Relaxed structures: Mg2HfO4

In Mg2HfO4, every Hf atom was replaced by Ti or Zr. Each began in the structure of Mg2HfO4, and the atoms and the lattice relaxed within its symmetry.

Mg2HfO4 (C2/m), relaxed in HSE06 (VASP):
{"group": "C2/m", "cell": {"a": 10.975, "b": 3.289, "c": 5.117, "beta": 106.52}, "sites": [["Hf", "2a", 0, 0, 0], ["Mg", "4i", 0.1465, 0.5, 0.5239], ["O", "4i", 0.0524, 0.5, 0.7962], ["O", "4i", 0.1622, 0, 0.3215]]}

Mg2HfO4 (C2/m), relaxed in optB88-vdW (VASP):
{"group": "C2/m", "cell": {"a": 11.042, "b": 3.307, "c": 5.14, "beta": 106.4}, "sites": [["Hf", "2a", 0, 0, 0], ["Mg", "4i", 0.147, 0.5, 0.5249], ["O", "4i", 0.0531, 0.5, 0.796], ["O", "4i", 0.1623, 0, 0.3219]]}

Mg2HfO4 (C2/m), relaxed in TM (VASP):
{"group": "C2/m", "cell": {"a": 10.971, "b": 3.291, "c": 5.127, "beta": 106.38}, "sites": [["Hf", "2a", 0, 0, 0], ["Mg", "4i", 0.1452, 0.5, 0.5194], ["O", "4i", 0.051, 0.5, 0.792], ["O", "4i", 0.1642, 0, 0.3171]]}

Mg2TiO4 (C2/m), unstable to distortion according to a learned potential, relaxed in HSE06 (VASP):
{"group": "C2/m", "cell": {"a": 10.913, "b": 3.139, "c": 4.976, "beta": 108.73}, "sites": [["Mg", "4i", 0.144, 0.5, 0.5272], ["O", "4i", 0.0491, 0.5, 0.8003], ["O", "4i", 0.1608, 0, 0.304], ["Ti", "2a", 0, 0, 0]]}

Mg2TiO4 (C2/m), unstable to distortion according to a learned potential, relaxed in optB88-vdW (VASP):
{"group": "C2/m", "cell": {"a": 10.988, "b": 3.161, "c": 4.998, "beta": 108.5}, "sites": [["Mg", "4i", 0.1441, 0.5, 0.5265], ["O", "4i", 0.0493, 0.5, 0.7986], ["O", "4i", 0.1617, 0, 0.3041], ["Ti", "2a", 0, 0, 0]]}

Mg2TiO4 (C2/m), unstable to distortion according to a learned potential, relaxed in TM (VASP):
{"group": "C2/m", "cell": {"a": 10.951, "b": 3.146, "c": 4.993, "beta": 108.45}, "sites": [["Mg", "4i", 0.1434, 0.5, 0.5239], ["O", "4i", 0.0483, 0.5, 0.7963], ["O", "4i", 0.1629, 0, 0.3014], ["Ti", "2a", 0, 0, 0]]}

Mg2ZrO4 (C2/m), relaxed in optB88-vdW (VASP):
{"group": "C2/m", "cell": {"a": 11.02, "b": 3.344, "c": 5.163, "beta": 106.12}, "sites": [["Mg", "4i", 0.1461, 0.5, 0.5208], ["O", "4i", 0.0524, 0.5, 0.7929], ["O", "4i", 0.1631, 0, 0.3236], ["Zr", "2a", 0, 0, 0]]}

Mg2ZrO4 (C2/m), relaxed in TM (VASP):
{"group": "C2/m", "cell": {"a": 10.951, "b": 3.333, "c": 5.154, "beta": 106.01}, "sites": [["Mg", "4i", 0.1446, 0.5, 0.5157], ["O", "4i", 0.0506, 0.5, 0.7893], ["O", "4i", 0.1648, 0, 0.32], ["Zr", "2a", 0, 0, 0]]}

Mg2TiO4 (C2/m), held on the lattice of Mg2HfO4, relaxed in HSE06 (VASP):
{"group": "C2/m", "cell": {"a": 10.976, "b": 3.289, "c": 5.117, "beta": 106.52}, "sites": [["Mg", "4i", 0.1415, 0.5, 0.5156], ["O", "4i", 0.0491, 0.5, 0.803], ["O", "4i", 0.1567, 0, 0.3059], ["Ti", "2a", 0, 0, 0]]}

Mg2TiO4 (C2/m), held on the lattice of Mg2HfO4, relaxed in optB88-vdW (VASP):
{"group": "C2/m", "cell": {"a": 11.042, "b": 3.307, "c": 5.14, "beta": 106.4}, "sites": [["Mg", "4i", 0.1421, 0.5, 0.5165], ["O", "4i", 0.0494, 0.5, 0.8016], ["O", "4i", 0.1579, 0, 0.3069], ["Ti", "2a", 0, 0, 0]]}

Mg2TiO4 (C2/m), held on the lattice of Mg2HfO4, relaxed in TM (VASP):
{"group": "C2/m", "cell": {"a": 10.974, "b": 3.29, "c": 5.127, "beta": 106.38}, "sites": [["Mg", "4i", 0.1415, 0.5, 0.514], ["O", "4i", 0.0485, 0.5, 0.7995], ["O", "4i", 0.1593, 0, 0.3044], ["Ti", "2a", 0, 0, 0]]}
